Computed properties of NbW6Al (P4/mmm)

NbW6Al was built from TaW6Al (P4/mmm; itself made from TaW3 by substitution) by replacing Ta by Nb.

r2SCAN: meta-GGA DFT (VASP), gave the structure
HSE06: hybrid DFT (VASP), at the r2SCAN geometry
MACE-MPA-0: machine-learned potential, relaxed for itself

Computing times, on virtual CPUs of a shared Intel Xeon server
Method | k-points | One run
r2SCAN (VASP) | 9×9×6 | 5.2 min on 1 CPU
OFR2 (VASP) | 9×9×6 | 87 s on 2 CPUs
rSCAN (VASP) | 9×9×6 | 3.4 min on 2 CPUs
HSE06 (VASP) | 8×8×6 | 50 min on 16 CPUs
MACE-MPA-0 | n/a | under 1 s on 1 CPU
One run is the wall time to compute the 8-atom cell from scratch, at fixed geometry with those k-points, plus any analysis of its bands, orbitals and charges, which differs between methods. HSE06 (VASP) takes its exact exchange from every second k-point along each axis.

HSE06 tends to make a metal's bands too wide and its moments too large, so a GGA is often nearer to measurement. The density of states is a broadened average over interpolated bands, and can be 20% or more from the value at the Fermi level itself.

The crystal is tetragonal (P4/mmm). Its primitive cell in JSON:
{"lattice_angstrom": [[4.4862, 0.0, 0.0], [0.0, 4.4862, 0.0], [0.0, 0.0, 6.3728]], "species": ["Al", "Nb", "W", "W", "W", "W", "W", "W"], "fractional": [[0.5, 0.5, 0.5], [0.0, 0.0, 0.0], [0.5, 0.0, 0.2474], [0.5, 0.0, 0.7526], [0.0, 0.0, 0.5], [0.0, 0.5, 0.7526], [0.0, 0.5, 0.2474], [0.5, 0.5, 0.0]]}

Property | Method and value
Formation energy (eV/atom) | r2SCAN gives 0.052, MACE-MPA-0 gives 0.035
Volume per atom (Å³) | r2SCAN gives 16.03, MACE-MPA-0 gives 16.10
Bulk modulus (GPa) | MACE-MPA-0 gives 299
Density of states at E_F (states/eV per atom) | r2SCAN gives 0.71, HSE06 gives 0.54

It has no band gap in r2SCAN, and the states at the Fermi level are mainly W d. It has none in HSE06 either.

At 0 K, MACE-MPA-0 finds no imaginary vibration in a supercell of 64 atoms. In r2SCAN it is unstable against its elements.